Computed properties of PbHgZnSe3 (P3m1)

PbHgZnSe3 was modelled from PbCdZnSe3 (P3m1; itself made from CdSe by substitution) by replacing Cd by Hg.

How was it computed?
Structure relaxed by HSE06 in the program VASP. Relaxed separately: r2SCAN (VASP) and the machine-learned potential PET-OMat-S.

Computing times, on virtual CPUs of a shared Intel Xeon server
Method | k-points | One run
HSE06 (VASP) | 5×5×2 | not given
r2SCAN (VASP) | 7×7×2 | not given
GLLB-SC (GPAW) | 7×7×2 | 49 s on 2 CPUs
TASK (GPAW) | 7×7×2 | 2.7 min on 2 CPUs
B3LYP (VASP) | 4×4×1 | not given
PET-OMat-S | n/a | under 1 s on 1 CPU
One run is the wall time to compute the 6-atom cell from scratch, at fixed geometry with those k-points, plus any analysis of its bands, orbitals and charges, which differs between methods. Semilocal runs correct the energies, forces and stresses of HSE06 (VASP) for a coarse k-mesh, and a single run's time leaves them out.

A machine-learned potential finds that this structure, once disturbed, distorts and gains at least 50 meV per atom. Spin-orbit coupling is left out of the properties listed below, though the crystal holds Hg and Pb. The HSE06 k-mesh is coarse, which can put its gap about 0.05 eV off.

Where are the atoms?
The crystal is trigonal (P3m1). Its primitive cell in extended XYZ format, in Å:
6
Lattice="4.2581 0 0 -2.129 3.6876 0 0 0 11.5711" pbc="T T T"
Zn 0 2.458 7.517
Se 2.129 1.229 1.35
Se 0 2.458 4.987
Se 0 0 8.181
Hg 2.129 1.229 4.115
Pb 0 0 11.455

Zn has 4 Se at 2.53 to 2.55 Å; Hg has 4 Se at 2.61 to 2.76 Å; Pb has 4 Se at 2.86 to 3.27 Å.

What does the calculation predict?
Property | Method and value
Band gap (eV) | HSE06 gives 1.36, r2SCAN gives 0.94
Formation energy (eV/atom) | HSE06 gives −0.471, r2SCAN gives −0.453, PET-OMat-S gives −0.381
Volume per atom (Å³) | HSE06 gives 30.28, r2SCAN gives 30.04, PET-OMat-S gives 31.10
Harmonic-mean electron mass (m_e) | r2SCAN gives 0.148
Harmonic-mean hole mass (m_e) | r2SCAN gives 0.59

In HSE06 the gap is indirect. LDA in the program GPAW disagrees on the band gap, giving 0.48 eV. All-electron PBEsol in the program FLEUR disagrees on the band gap, giving 0.53 eV.

What is known of its stability?
At 0 K, PET-OMat-S finds it unstable against strain.